Relaxed structures: SrIn2I4

Films of SrIn2I4 were cut with (001), (100) or (110) faces. Each has the bulk's composition, and bare surfaces. Indices refer to the conventional cell of the ordered crystal (C2/m). The in-plane lattice was held at the bulk's, and all atoms relaxed.

SrIn2I4 (C2/m), relaxed in PBEsol:
{"group": "C2/m", "cell": {"a": 15.321, "b": 4.682, "c": 10.108, "beta": 127.51}, "sites": [["I", "4i", 0.074, 0, 0.3722], ["I", "4i", 0.1747, 0.5, 0.0807], ["In", "4i", 0.1005, 0.5, 0.6991], ["Sr", "2a", 0, 0, 0]]}

SrIn2I4 (C2/m), relaxed in r2SCAN+D4:
{"group": "C2/m", "cell": {"a": 15.462, "b": 4.757, "c": 10.461, "beta": 128.68}, "sites": [["I", "4i", 0.0833, 0, 0.3714], ["I", "4i", 0.174, 0.5, 0.0783], ["In", "4i", 0.0878, 0.5, 0.6995], ["Sr", "2a", 0, 0, 0]]}

The (001) surface of SrIn2I4 (C2/m), 16.4 Å film, relaxed in HSE06:
14
Lattice="4.8033 0 0 -2.4017 7.9877 0 0 0 27.3603" pbc="T T F"
I 0 5.113 6.468
In 2.402 2.959 6.989
I 0 0.488 8.849
Sr 0 6.297 9.495
I 2.402 4.102 10.104
In 0 1.726 11.933
I 0 7.518 12.505
I 2.402 3.508 14.855
In 0 1.313 15.428
I 0 6.925 17.256
Sr 2.402 4.73 17.865
I 0 2.551 18.511
In 2.402 0.08 20.371
I 2.402 5.914 20.892

The (001) surface of SrIn2I4 (C2/m), 16.4 Å film, relaxed in PBEsol:
14
Lattice="4.6796 0 0 -2.3398 7.6627 0 0 0 27.3603" pbc="T T F"
I 0 4.94 6.694
In 2.34 2.794 7.232
I 0 0.589 9.024
Sr 0 6.084 9.679
I 2.34 3.891 10.302
In 0 1.798 12.085
I 0 7.216 12.673
I 2.34 3.362 14.687
In 0 1.118 15.275
I 0 6.687 17.058
Sr 2.34 4.494 17.681
I 0 2.326 18.336
In 2.34 0.122 20.129
I 2.34 5.638 20.666

The (001) surface of SrIn2I4 (C2/m), 16.4 Å film, relaxed in r2SCAN:
14
Lattice="4.7849 0 0 -2.3925 7.8454 0 0 0 27.3603" pbc="T T F"
I 0 5.041 6.485
In 2.392 2.882 6.986
I 0 0.5 8.909
Sr 0 6.155 9.533
I 2.392 3.947 10.11
In 0 1.648 12.006
I 0 7.299 12.573
I 2.392 3.531 14.787
In 0 1.336 15.355
I 0 6.883 17.251
Sr 2.392 4.675 17.828
I 0 2.485 18.451
In 2.392 0.103 20.374
I 2.392 5.789 20.876

The (001) surface of SrIn2I4 (C2/m), 16.4 Å film, relaxed in r2SCAN+D4:
14
Lattice="4.7578 0 0 -2.3789 7.7311 0 0 0 27.3603" pbc="T T F"
I 0 4.866 6.57
In 2.379 2.683 7.029
I 0 0.366 8.975
Sr 0 5.928 9.633
I 2.379 3.726 10.186
In 0 1.535 12.051
I 0 7.081 12.658
I 2.379 3.592 14.702
In 0 1.406 15.31
I 0 6.947 17.174
Sr 2.379 4.745 17.727
I 0 2.575 18.385
In 2.379 0.258 20.332
I 2.379 5.807 20.791

The (100) surface of SrIn2I4 (C2/m), 12.2 Å film, relaxed in HSE06:
14
Lattice="4.8033 0 0 0 10.514 0 0 0 23.4411" pbc="T T F"
I 0 6.725 6.403
In 0 9.777 7.493
I 2.402 2.655 7.716
Sr 2.402 5.82 8.444
I 2.402 8.907 9.521
In 0 1.852 9.851
I 0 5.042 10.62
I 2.402 2.005 12.821
In 2.402 5.195 13.59
I 0 8.654 13.92
Sr 0 1.227 14.997
I 0 4.392 15.725
In 2.402 7.784 15.948
I 2.402 0.322 17.038

The (100) surface of SrIn2I4 (C2/m), 12.2 Å film, relaxed in PBEsol:
14
Lattice="4.6796 0 0 0 10.0848 0 0 0 23.4411" pbc="T T F"
I 0 6.503 6.523
In 0 9.47 7.761
I 2.34 2.447 7.889
Sr 2.34 5.58 8.54
I 2.34 8.553 9.789
In 0 1.661 10.057
I 0 4.826 10.729
I 2.34 1.933 12.712
In 2.34 5.098 13.384
I 0 8.291 13.652
Sr 0 1.179 14.901
I 0 4.313 15.552
In 2.34 7.374 15.68
I 2.34 0.256 16.918

The (100) surface of SrIn2I4 (C2/m), 12.2 Å film, relaxed in r2SCAN:
14
Lattice="4.7849 0 0 0 10.5506 0 0 0 23.4411" pbc="T T F"
I 0 6.801 6.515
I 2.392 2.703 7.746
In 0 9.805 7.714
Sr 2.392 5.855 8.542
I 2.392 8.915 9.714
In 0 1.864 9.832
I 0 5.026 10.697
I 2.392 2.046 12.744
In 2.392 5.207 13.609
I 0 8.707 13.727
Sr 0 1.217 14.899
I 0 4.368 15.695
In 2.392 7.817 15.728
I 2.392 0.271 16.927

The (100) surface of SrIn2I4 (C2/m), 12.2 Å film, relaxed in r2SCAN+D4:
14
Lattice="4.7578 0 0 0 10.4602 0 0 0 23.4411" pbc="T T F"
I 0 6.761 6.545
I 2.379 2.685 7.786
In 0 9.76 7.756
Sr 2.379 5.828 8.577
I 2.379 8.868 9.778
In 0 1.84 9.884
I 0 5.003 10.736
I 2.379 2.007 12.705
In 2.379 5.17 13.557
I 0 8.603 13.663
Sr 0 1.183 14.864
I 0 4.326 15.655
In 2.379 7.711 15.685
I 2.379 0.25 16.896

The (110) surface of SrIn2I4 (C2/m), 13.3 Å film, relaxed in HSE06:
21
Lattice="8.3372 -0.0033 0 -2.3168 8.6223 0 0 0 25.3992" pbc="T T F"
I 4.707 8.45 6.741
In 3.647 5.332 6.759
I 2.892 1.878 7.927
I 6.508 4.634 7.884
Sr -0.958 7.725 8.362
In 5.552 1.098 9.458
I 1.916 6.608 9.6
In 5.102 4.212 11.108
I 6.141 7.555 11.331
I -0.462 3.572 12.479
Sr 0.662 6.613 12.7
I 4.103 1.032 12.92
I 3.52 5.668 14.068
In 6.876 0.388 14.291
I -0.592 6.618 15.799
In 6.426 3.502 15.941
Sr 2.282 5.501 17.037
I 0.749 2.726 17.473
I 3.153 8.588 17.515
In 6.015 7.891 18.641
I 4.955 4.773 18.658

The (110) surface of SrIn2I4 (C2/m), 13.3 Å film, relaxed in PBEsol:
21
Lattice="8.0117 0.0294 0 -2.1912 8.2073 0 0 0 25.3992" pbc="T T F"
In 3.535 5.031 6.923
I 4.544 8.168 6.885
I 6.371 4.359 8.031
I 2.748 2.035 8.378
Sr -0.822 7.397 8.449
In 5.522 1.121 9.691
I 2.011 6.279 9.698
In 4.801 4.004 11.089
I 5.864 7.271 11.343
I -0.416 3.304 12.472
Sr 0.663 6.304 12.7
I 3.933 1.097 12.928
I 3.474 5.367 14.056
In 6.728 0.427 14.31
In 6.007 3.31 15.708
I -0.685 6.33 15.701
Sr 2.149 5.212 16.95
I 0.769 2.366 17.021
I 5.158 0.072 17.368
I 4.794 4.469 18.514
In 5.803 7.607 18.476

The (110) surface of SrIn2I4 (C2/m), 13.3 Å film, relaxed in r2SCAN:
21
Lattice="8.2023 0.1641 0 -2.1063 8.4487 0 0 0 25.3992" pbc="T T F"
In 3.716 5.353 6.767
I 4.723 8.494 6.754
I 6.56 4.659 7.895
I 2.768 2.007 8.056
Sr -0.789 7.607 8.362
In 5.449 1.242 9.511
I 2.103 6.546 9.626
In 5.141 4.21 11.097
I 6.132 7.592 11.312
I -0.284 3.458 12.442
Sr 0.784 6.529 12.7
I 3.958 1.15 12.957
I 3.638 5.63 14.087
In 6.736 0.563 14.302
I -0.535 6.511 15.773
In 6.428 3.531 15.888
Sr 2.357 5.451 17.037
I 0.906 2.602 17.343
I 5.317 0.114 17.505
I 5.047 4.728 18.645
In 6.054 7.869 18.632

The (110) surface of SrIn2I4 (C2/m), 13.3 Å film, relaxed in r2SCAN+D4:
21
Lattice="8.0862 0.1961 0 -2.0409 8.3413 0 0 0 25.3992" pbc="T T F"
In 3.654 5.272 6.769
I 4.636 8.456 6.754
I 6.499 4.619 7.906
I 2.646 2.089 8.212
Sr -0.767 7.539 8.361
In 5.383 1.267 9.552
I 2.111 6.479 9.639
In 5.05 4.173 11.113
I 6.048 7.551 11.307
I -0.234 3.388 12.427
Sr 0.8 6.456 12.7
I 3.875 1.182 12.972
I 3.638 5.557 14.093
In 6.677 0.593 14.286
In 6.345 3.499 15.847
I -0.51 6.433 15.76
Sr 2.368 5.373 17.038
I 0.995 2.481 17.188
I 5.229 0.147 17.494
I 5.051 4.652 18.645
In 6.032 7.836 18.63
